Relaxed structures: WSnS4

Sheets with different numbers of (100) layers were taken from layered WSnS4, stacked as in the bulk. Indices refer to the conventional cell of the ordered crystal (Cm). Each sheet stands free in vacuum, and its atoms and in-plane lattice relaxed.

A sheet of WSnS4 (Cm), 1 layer, relaxed in r2SCAN+rVV10:
6
Lattice="6.247 0 0 0 3.3527 0 0 0 16.1652" pbc="T T F"
S 1.87 0 6.51
S 5.398 1.676 6.548
W 0.04 0 8.065
Sn 3.122 1.676 8.065
S 1.87 0 9.621
S 5.398 1.676 9.583

A sheet of WSnS4 (Cm), 1 layer, relaxed in rVV10:
6
Lattice="6.5015 0 0 0 3.3949 0 0 0 16.1652" pbc="T T F"
S 1.88 0 6.478
S 5.661 1.697 6.529
W 0.077 0 8.065
Sn 3.26 1.697 8.065
S 5.661 1.697 9.602
S 1.88 0 9.653

A sheet of WSnS4 (Cm), 2 layers, relaxed in r2SCAN+rVV10:
12
Lattice="6.2582 0 0 0 3.3528 0 0 0 22.0458" pbc="T T F"
S 1.786 0 6.442
S 5.359 1.676 6.524
Sn 3.074 1.676 7.949
W 6.247 0 8.062
S 1.848 0 9.55
S 5.357 1.676 9.561
S 0.197 0 12.449
S 2.965 1.676 12.462
W 1.093 1.676 13.927
Sn 4.173 0 14.089
S 0.205 0 15.479
S 2.873 1.676 15.575

A sheet of WSnS4 (Cm), 2 layers, relaxed in rVV10:
12
Lattice="6.5094 0 0 0 3.4128 0 0 0 22.0458" pbc="T T F"
S 1.742 0 6.429
S 5.605 1.706 6.559
Sn 3.164 1.706 7.913
W 6.5 0 8.129
S 1.849 0 9.598
S 5.577 1.706 9.623
S 0.26 0 12.395
S 3.067 1.706 12.407
W 1.203 1.706 13.85
Sn 4.373 0 14.137
S 0.315 0 15.445
S 2.933 1.706 15.585

A sheet of WSnS4 (Cm), 3 layers, relaxed in r2SCAN+rVV10:
18
Lattice="6.2605 0 0 0 3.3537 0 0 0 27.9264" pbc="T T F"
S 1.727 0 6.38
S 5.312 1.677 6.476
Sn 3.021 1.677 7.879
W 6.199 0 8.017
S 1.804 0 9.487
S 5.308 1.677 9.513
S 0.17 0 12.429
S 2.904 1.677 12.395
W 1.066 1.677 13.93
Sn 4.156 0 13.969
S 0.177 0 15.461
S 2.882 1.677 15.504
S 3.993 0 18.401
S 1.218 1.677 18.379
W 2.113 0 19.85
Sn 5.191 1.677 20.037
S 1.226 1.677 21.407
S 3.885 0 21.514

A sheet of WSnS4 (Cm), 3 layers, relaxed in rVV10:
18
Lattice="6.5107 0 0 0 3.4175 0 0 0 27.9264" pbc="T T F"
S 1.693 0 6.406
S 5.568 1.709 6.552
Sn 3.12 1.709 7.875
W 6.461 0 8.125
S 1.816 0 9.573
S 5.538 1.709 9.615
S 0.25 0 12.392
S 3.023 1.709 12.37
W 1.183 1.709 13.866
Sn 4.36 0 14.046
S 0.283 0 15.441
S 2.953 1.709 15.543
S 4.092 0 18.316
S 1.268 1.709 18.287
W 2.21 0 19.729
Sn 5.373 1.709 20.066
S 1.327 1.709 21.334
S 3.925 0 21.493

A sheet of WSnS4 (Cm), 4 layers, relaxed in r2SCAN+rVV10:
24
Lattice="6.2607 0 0 0 3.3544 0 0 0 33.807" pbc="T T F"
S 1.67 0 6.325
S 5.257 1.677 6.426
Sn 2.965 1.677 7.821
W 6.144 0 7.968
S 1.751 0 9.433
S 5.254 1.677 9.462
S 2.847 1.677 12.336
S 0.121 0 12.384
Sn 4.107 0 13.898
W 1.017 1.677 13.89
S 0.129 0 15.417
S 2.842 1.677 15.445
S 3.958 0 18.333
S 1.21 1.677 18.354
W 2.108 0 19.845
Sn 5.198 1.677 19.923
S 3.915 0 21.442
S 1.222 1.677 21.384
S 2.243 0 24.311
S 5.02 1.677 24.335
W 3.137 1.677 25.781
Sn 6.216 0 25.974
S 2.251 0 27.339
S 4.908 1.677 27.447

A sheet of WSnS4 (Cm), 4 layers, relaxed in rVV10:
24
Lattice="6.5107 0 0 0 3.4184 0 0 0 33.807" pbc="T T F"
S 1.582 0 6.381
S 5.468 1.709 6.543
Sn 3.015 1.709 7.839
W 6.36 0 8.12
S 1.725 0 9.548
S 5.439 1.709 9.607
S 2.953 1.709 12.338
S 0.206 0 12.402
W 1.139 1.709 13.897
Sn 4.318 0 13.959
S 0.238 0 15.454
S 2.939 1.709 15.51
S 4.13 0 18.273
S 1.334 1.709 18.277
W 2.273 0 19.735
Sn 5.447 1.709 19.977
S 1.38 1.709 21.323
S 4.027 0 21.446
S 2.326 0 24.187
S 5.151 1.709 24.222
W 3.266 1.709 25.629
Sn 6.428 0 25.974
S 2.384 0 27.235
S 4.979 1.709 27.397
